Relaxed structures: Nb5C4N

One point defect at a time was put into Nb5C4N: C vacancy (site 2 of 2); N-on-C antisite (site 2 of 2). The perfect cell has 40 atoms. Its lattice was held, and the atoms relaxed.

Nb5C4N (R-3m), relaxed in r2SCAN+rVV10:
{"group": "R-3m", "cell": {"a": 3.153, "c": 38.705}, "sites": [["C", "6c", 0, 0, 0.2001], ["C", "6c", 0, 0, 0.3994], ["N", "3a", 0, 0, 0], ["Nb", "3b", 0, 0, 0.5], ["Nb", "6c", 0, 0, 0.0993], ["Nb", "6c", 0, 0, 0.2988]]}

A neutral C vacancy (site 2 of 2) in Nb5C4N (R-3m), 40-atom cell, relaxed in r2SCAN:
{"group": "R3m", "cell": {"a": 6.316, "c": 38.772}, "sites": [["C", "3a", 0, 0, 0.199], ["C", "3a", 0, 0, 0.4003], ["C", "3a", 0, 0, 0.6003], ["C", "9b", 0.1668, 0.3335, 0.7332], ["C", "9b", 0.1668, 0.3336, 0.9337], ["C", "9b", 0.1668, 0.3336, 0.1332], ["C", "9b", 0.1671, 0.3342, 0.5331], ["N", "3a", 0, 0, 0.0002], ["N", "9b", 0.0003, 0.5002, 0.0004], ["Nb", "3a", 0, 0, 0.1003], ["Nb", "3a", 0, 0, 0.2983], ["Nb", "3a", 0, 0, 0.4988], ["Nb", "3a", 0, 0, 0.7019], ["Nb", "3a", 0, 0, 0.9013], ["Nb", "9b", 0.0009, 0.5005, 0.299], ["Nb", "9b", 0.0073, 0.5036, 0.7013], ["Nb", "9b", 0.0079, 0.504, 0.0985], ["Nb", "9b", 0.1683, 0.3367, 0.2337], ["Nb", "9b", 0.1705, 0.3411, 0.8339]]}

A neutral C vacancy (site 2 of 2) in Nb5C4N (R-3m), 40-atom cell, relaxed in PBEsol:
{"group": "R3m", "cell": {"a": 6.272, "c": 38.476}, "sites": [["C", "3a", 0, 0, 0.1992], ["C", "3a", 0, 0, 0.4003], ["C", "3a", 0, 0, 0.6003], ["C", "9b", 0.0002, 0.5001, 0.6003], ["C", "9b", 0.1667, 0.3335, 0.7332], ["C", "9b", 0.1668, 0.3336, 0.1332], ["C", "9b", 0.1672, 0.3343, 0.5331], ["N", "3a", 0, 0, 0.0003], ["N", "9b", 0.0004, 0.5002, 0.0004], ["Nb", "3a", 0, 0, 0.1003], ["Nb", "3a", 0, 0, 0.299], ["Nb", "3a", 0, 0, 0.4991], ["Nb", "3a", 0, 0, 0.7013], ["Nb", "3a", 0, 0, 0.9007], ["Nb", "9b", 0.0008, 0.5004, 0.2995], ["Nb", "9b", 0.0057, 0.5029, 0.7008], ["Nb", "9b", 0.0081, 0.504, 0.0986], ["Nb", "9b", 0.1681, 0.3362, 0.2336], ["Nb", "9b", 0.1708, 0.3416, 0.8339]]}

A neutral C vacancy (site 2 of 2) in Nb5C4N (R-3m), 40-atom cell, relaxed in r2SCAN+rVV10:
{"group": "R3m", "cell": {"a": 6.306, "c": 38.705}, "sites": [["C", "3a", 0, 0, 0.199], ["C", "3a", 0, 0, 0.4004], ["C", "3a", 0, 0, 0.6002], ["C", "9b", 0.1667, 0.3334, 0.9337], ["C", "9b", 0.1668, 0.3336, 0.7332], ["C", "9b", 0.1668, 0.3336, 0.1332], ["C", "9b", 0.1671, 0.3342, 0.5331], ["N", "3a", 0, 0, 0.0002], ["N", "9b", 0.0007, 0.5003, 0.0004], ["Nb", "3a", 0, 0, 0.1002], ["Nb", "3a", 0, 0, 0.2984], ["Nb", "3a", 0, 0, 0.4988], ["Nb", "3a", 0, 0, 0.7018], ["Nb", "3a", 0, 0, 0.9012], ["Nb", "9b", 0.0021, 0.501, 0.2991], ["Nb", "9b", 0.0069, 0.5034, 0.7012], ["Nb", "9b", 0.0074, 0.5037, 0.0986], ["Nb", "9b", 0.1684, 0.3367, 0.2337], ["Nb", "9b", 0.1703, 0.3406, 0.8338]]}

A neutral N-on-C antisite (site 2 of 2) in Nb5C4N (R-3m), 40-atom cell, relaxed in r2SCAN:
{"group": "R3m", "cell": {"a": 6.316, "c": 38.772}, "sites": [["C", "3a", 0, 0, 0.1999], ["C", "3a", 0, 0, 0.3998], ["C", "3a", 0, 0, 0.6006], ["C", "9b", 0.0002, 0.5001, 0.3995], ["C", "9b", 0.0002, 0.5001, 0.8], ["C", "9b", 0.1668, 0.3335, 0.9338], ["C", "9b", 0.1668, 0.3336, 0.5333], ["N", "3a", 0, 0, 0.0009], ["N", "3a", 0, 0, 0.7996], ["N", "9b", 0.1676, 0.3353, 0.3331], ["Nb", "3a", 0, 0, 0.0994], ["Nb", "3a", 0, 0, 0.2987], ["Nb", "3a", 0, 0, 0.4998], ["Nb", "3a", 0, 0, 0.7016], ["Nb", "3a", 0, 0, 0.9007], ["Nb", "9b", 0.003, 0.5015, 0.9005], ["Nb", "9b", 0.0087, 0.5043, 0.0989], ["Nb", "9b", 0.1686, 0.3373, 0.6321], ["Nb", "9b", 0.1695, 0.3391, 0.0348], ["Nb", "9b", 0.1698, 0.3395, 0.8337]]}

A neutral N-on-C antisite (site 2 of 2) in Nb5C4N (R-3m), 40-atom cell, relaxed in PBEsol:
{"group": "R3m", "cell": {"a": 6.272, "c": 38.476}, "sites": [["C", "3a", 0, 0, 0.2], ["C", "3a", 0, 0, 0.3997], ["C", "3a", 0, 0, 0.6004], ["C", "9b", 0.0001, 0.5, 0.6005], ["C", "9b", 0.0001, 0.5001, 0.7999], ["C", "9b", 0.0002, 0.5001, 0.3996], ["C", "9b", 0.1668, 0.3337, 0.5333], ["N", "3a", 0, 0, 0.0006], ["N", "3a", 0, 0, 0.7996], ["N", "9b", 0.1672, 0.3344, 0.3332], ["Nb", "3a", 0, 0, 0.0996], ["Nb", "3a", 0, 0, 0.2991], ["Nb", "3a", 0, 0, 0.4998], ["Nb", "3a", 0, 0, 0.701], ["Nb", "3a", 0, 0, 0.9006], ["Nb", "9b", 0.0018, 0.5009, 0.9004], ["Nb", "9b", 0.0061, 0.503, 0.0991], ["Nb", "9b", 0.1673, 0.3346, 0.6325], ["Nb", "9b", 0.1682, 0.3363, 0.0344], ["Nb", "9b", 0.1692, 0.3384, 0.8336]]}

A neutral N-on-C antisite (site 2 of 2) in Nb5C4N (R-3m), 40-atom cell, relaxed in r2SCAN+rVV10:
{"group": "R3m", "cell": {"a": 6.306, "c": 38.705}, "sites": [["C", "3a", 0, 0, 0.1999], ["C", "3a", 0, 0, 0.3997], ["C", "3a", 0, 0, 0.6006], ["C", "9b", 0.0002, 0.5001, 0.8], ["C", "9b", 0.0002, 0.5001, 0.3995], ["C", "9b", 0.1667, 0.3335, 0.9338], ["C", "9b", 0.1668, 0.3336, 0.5333], ["N", "3a", 0, 0, 0.0009], ["N", "3a", 0, 0, 0.7996], ["N", "9b", 0.1676, 0.3351, 0.3331], ["Nb", "3a", 0, 0, 0.0994], ["Nb", "3a", 0, 0, 0.2988], ["Nb", "3a", 0, 0, 0.4998], ["Nb", "3a", 0, 0, 0.7014], ["Nb", "3a", 0, 0, 0.9006], ["Nb", "9b", 0.0028, 0.5014, 0.9005], ["Nb", "9b", 0.0082, 0.5041, 0.099], ["Nb", "9b", 0.1685, 0.3371, 0.6322], ["Nb", "9b", 0.1692, 0.3385, 0.0347], ["Nb", "9b", 0.1697, 0.3393, 0.8337]]}
